Relaxed structures: Cs2TeCl4I2

In Cs2TeCl4I2, a fraction x of the Cs atoms was replaced by K. Every composition used one cell of 18 atoms with 4 of these sites, and the atoms and the lattice relaxed.

Cs2TeCl4I2 (I4/mmm), relaxed in r2SCAN (VASP):
{"group": "I4/mmm", "cell": {"a": 8.001, "c": 10.605}, "sites": [["Cl", "8h", 0.2261, 0.2261, 0], ["Cs", "4d", 0, 0.5, 0.25], ["I", "4e", 0, 0, 0.2775], ["Te", "2a", 0, 0, 0]]}

Cs2TeCl4I2 (I4/mmm), relaxed in PBEsol (VASP):
{"group": "I4/mmm", "cell": {"a": 7.858, "c": 10.465}, "sites": [["Cl", "8h", 0.2294, 0.2294, 0], ["Cs", "4d", 0, 0.5, 0.25], ["I", "4e", 0, 0, 0.2791], ["Te", "2a", 0, 0, 0]]}

Cs2TeCl4I2 (I4/mmm), relaxed in WC (Quantum ESPRESSO):
{"group": "I4/mmm", "cell": {"a": 7.872, "c": 10.514}, "sites": [["Cl", "8h", 0.2297, 0.2297, 0], ["Cs", "4d", 0, 0.5, 0.25], ["I", "4e", 0, 0, 0.2786], ["Te", "2a", 0, 0, 0]]}

Cs3KTe2Cl8I4 (P-4m2), unstable to distortion according to a learned potential, relaxed in PBEsol (VASP):
{"group": "P-4m2", "cell": {"a": 7.776, "c": 10.518}, "sites": [["Cl", "8l", 0.2329, 0.2695, 0.2477], ["Cs", "1a", 0, 0, 0], ["Cs", "1c", 0.5, 0.5, 0.5], ["Cs", "1d", 0, 0, 0.5], ["I", "2g", 0, 0.5, 0.5267], ["I", "2g", 0, 0.5, 0.9716], ["K", "1b", 0.5, 0.5, 0], ["Te", "2g", 0, 0.5, 0.2486]]}

Cs3KTe2Cl8I4 (P-4m2), unstable to distortion according to a learned potential, relaxed in WC (Quantum ESPRESSO):
{"group": "P-4m2", "cell": {"a": 7.8, "c": 10.558}, "sites": [["Cl", "8l", 0.2327, 0.2694, 0.248], ["Cs", "1a", 0, 0, 0], ["Cs", "1c", 0.5, 0.5, 0.5], ["Cs", "1d", 0, 0, 0.5], ["I", "2g", 0, 0.5, 0.5266], ["I", "2g", 0, 0.5, 0.972], ["K", "1b", 0.5, 0.5, 0], ["Te", "2g", 0, 0.5, 0.2488]]}

CsKTeCl4I2 (I-4m2), relaxed in r2SCAN (VASP):
{"group": "I-4m2", "cell": {"a": 7.782, "c": 10.798}, "sites": [["Cl", "8g", 0.232, 0.232, 0], ["Cs", "2d", 0, 0.5, 0.75], ["I", "4e", 0, 0, 0.2722], ["K", "2c", 0, 0.5, 0.25], ["Te", "2a", 0, 0, 0]]}

CsKTeCl4I2 (I-4m2), relaxed in PBEsol (VASP):
{"group": "I-4m2", "cell": {"a": 7.675, "c": 10.619}, "sites": [["Cl", "8g", 0.2345, 0.2345, 0], ["Cs", "2d", 0, 0.5, 0.75], ["I", "4e", 0, 0, 0.2748], ["K", "2c", 0, 0.5, 0.25], ["Te", "2a", 0, 0, 0]]}

CsKTeCl4I2 (I-4m2), relaxed in WC (Quantum ESPRESSO):
{"group": "I-4m2", "cell": {"a": 7.709, "c": 10.643}, "sites": [["Cl", "8g", 0.2342, 0.2342, 0], ["Cs", "2d", 0, 0.5, 0.75], ["I", "4e", 0, 0, 0.275], ["K", "2c", 0, 0.5, 0.25], ["Te", "2a", 0, 0, 0]]}

CsK3Te2Cl8I4 (P-4m2), unstable to distortion according to a learned potential, relaxed in PBEsol (VASP):
{"group": "P-4m2", "cell": {"a": 7.56, "c": 10.728}, "sites": [["Cl", "8l", 0.2367, 0.2612, 0.2481], ["Cs", "1c", 0.5, 0.5, 0.5], ["I", "2g", 0, 0.5, 0.5215], ["I", "2g", 0, 0.5, 0.9777], ["K", "1a", 0, 0, 0], ["K", "1b", 0.5, 0.5, 0], ["K", "1d", 0, 0, 0.5], ["Te", "2g", 0, 0.5, 0.2491]]}

CsK3Te2Cl8I4 (P-4m2), unstable to distortion according to a learned potential, relaxed in WC (Quantum ESPRESSO):
{"group": "P-4m2", "cell": {"a": 7.605, "c": 10.742}, "sites": [["Cl", "8l", 0.2362, 0.262, 0.2486], ["Cs", "1c", 0.5, 0.5, 0.5], ["I", "2g", 0, 0.5, 0.5222], ["I", "2g", 0, 0.5, 0.9774], ["K", "1a", 0, 0, 0], ["K", "1b", 0.5, 0.5, 0], ["K", "1d", 0, 0, 0.5], ["Te", "2g", 0, 0.5, 0.2495]]}

K2TeCl4I2 (I4/mmm), relaxed in PBEsol (VASP):
{"group": "I4/mmm", "cell": {"a": 7.408, "c": 10.903}, "sites": [["Cl", "8h", 0.2422, 0.2422, 0], ["I", "4e", 0, 0, 0.2677], ["K", "4d", 0, 0.5, 0.25], ["Te", "2a", 0, 0, 0]]}

K2TeCl4I2 (I4/mmm), relaxed in WC (Quantum ESPRESSO):
{"group": "I4/mmm", "cell": {"a": 7.467, "c": 10.898}, "sites": [["Cl", "8h", 0.2411, 0.2411, 0], ["I", "4e", 0, 0, 0.2685], ["K", "4d", 0, 0.5, 0.25], ["Te", "2a", 0, 0, 0]]}
